Relaxed structures: NbCrN

The amount of Bi in NbCrN was varied, by putting it in place of one Nb atom in cells of 24 and 12 atoms. In each cell the atoms and the lattice relaxed.

Bi substituting for Nb in NbCrN (P4/nmm), 12.5% Bi, relaxed in r2SCAN (VASP):
{"group": "I4mm", "cell": {"a": 6.106, "c": 14.824}, "sites": [["Bi", "2a", 0, 0, 0.108], ["Cr", "2a", 0, 0, 0.2951], ["Cr", "2a", 0, 0, 0.7885], ["Cr", "4b", 0, 0.5, 0.2925], ["Cr", "8c", 0.2395, 0.2395, 0.7097], ["N", "2a", 0, 0, 0.4299], ["N", "2a", 0, 0, 0.9212], ["N", "4b", 0, 0.5, 0.4298], ["N", "8c", 0.2363, 0.2363, 0.5655], ["Nb", "2a", 0, 0, 0.5912], ["Nb", "4b", 0, 0.5, 0.0868], ["Nb", "8c", 0.2494, 0.2494, 0.4118]]}

Bi substituting for Nb in NbCrN (P4/nmm), 12.5% Bi, relaxed in PBEsol (VASP):
{"group": "I4mm", "cell": {"a": 6.086, "c": 14.654}, "sites": [["Bi", "2a", 0, 0, 0.1084], ["Cr", "2a", 0, 0, 0.2959], ["Cr", "2a", 0, 0, 0.7892], ["Cr", "4b", 0, 0.5, 0.2926], ["Cr", "8c", 0.2388, 0.2388, 0.7089], ["N", "2a", 0, 0, 0.4301], ["N", "2a", 0, 0, 0.9221], ["N", "4b", 0, 0.5, 0.4289], ["N", "8c", 0.2376, 0.2376, 0.5661], ["Nb", "2a", 0, 0, 0.589], ["Nb", "4b", 0, 0.5, 0.0845], ["Nb", "8c", 0.2497, 0.2497, 0.4134]]}

Bi substituting for Nb in NbCrN (P4/nmm), 25% Bi, relaxed in r2SCAN (VASP):
12
Lattice="-3.0677 3.0677 0 -3.0677 -3.0677 0 3.0677 0 7.5715" pbc="T T T"
N -3.068 -1.534 0.904
N -3.068 1.534 0.904
Nb -1.534 0 1.273
Bi -4.602 0 1.646
Cr -3.068 -1.534 3.232
Cr -3.068 1.534 3.232
Cr -1.534 0 4.397
Cr 1.534 0 4.489
Nb 0 -1.534 6.236
Nb 0 1.534 6.236
N -1.534 0 6.373
N 1.534 0 6.506

Bi substituting for Nb in NbCrN (P4/nmm), 25% Bi, relaxed in PBEsol (VASP):
12
Lattice="-3.0586 3.0586 0 -3.0586 -3.0586 0 3.0586 0 7.4851" pbc="T T T"
N -3.059 -1.529 0.902
N -3.059 1.529 0.902
Nb -1.529 0 1.22
Bi -4.588 0 1.627
Cr -3.059 -1.529 3.182
Cr -3.059 1.529 3.182
Cr -1.529 0 4.353
Cr 1.529 0 4.449
Nb 0 -1.529 6.186
Nb 0 1.529 6.186
N -1.529 0 6.301
N 1.529 0 6.422
